Trigonal Ni3AgAl6 from first principles

This crystal was modelled from Pt2Al3 (P-3m1) by replacing Pt by Ag, then replacing 75% of the Ag by Ni in an ordered pattern.

Structure relaxed by PBE in the program VASP. Relaxed separately: the machine-learned potential MACE-MPA-0 and r2SCAN (our DFT code).

Computing times, on virtual CPUs of a shared Intel Xeon (Granite Rapids) server
Method | k-points | One run
PBE (VASP) | 6×4×4 | not given
r2SCAN (our DFT code) | 6×4×4 | 67 s on 1 CPU
MACE-MPA-0 | n/a | under 1 s on 1 CPU
One run is the wall time to compute the 20-atom cell from scratch, at fixed geometry with those k-points, plus any analysis of its bands, orbitals and charges, which differs between methods.

The density of states is a broadened average over interpolated bands, and can be 20% or more from the value at the Fermi level itself. The properties listed below are for a state with no moment on Ni.

The crystal is trigonal (P-3m1). Its primitive cell in POSCAR format:
Ni3AgAl6
1.0
5.0289 0 0
0 4.132 -7.1568
0 4.132 7.1568
Al Ni Ag
12 6 2
Direct
0 0 0
0 0 0.5
0 0.5 0
0 0.5 0.5
0.645 0.1578 0.3422
0.645 0.1578 0.8156
0.645 0.6844 0.3422
0.6657 0.6667 0.8333
0.3343 0.3333 0.1667
0.355 0.3156 0.6578
0.355 0.8422 0.1844
0.355 0.8422 0.6578
0.1453 0.1657 0.3343
0.1453 0.1657 0.8314
0.1453 0.6686 0.3343
0.8547 0.3314 0.6657
0.8547 0.8343 0.1686
0.8547 0.8343 0.6657
0.1739 0.6667 0.8333
0.8261 0.3333 0.1667

Formation energy (eV/atom): PBE gives −0.438, MACE-MPA-0 gives −0.417, r2SCAN gives −0.452
Volume per atom (Å³): PBE gives 14.87, MACE-MPA-0 gives 14.83, r2SCAN gives 14.49
Bulk modulus (GPa): MACE-MPA-0 gives 126
Density of states within 0.4 eV of E_F (states/eV per atom): PBE gives 0.24, r2SCAN gives 0.22

It has no band gap in PBE. The force field EAM disagrees on the volume per atom, giving 16.71 Å³.

At 0 K, MACE-MPA-0 finds no imaginary vibration in a supercell of 40 atoms. Its PBE energy of mixing from Ag2Al3 and Ni2Al3 in the P-3m1 structure is +18 meV/atom.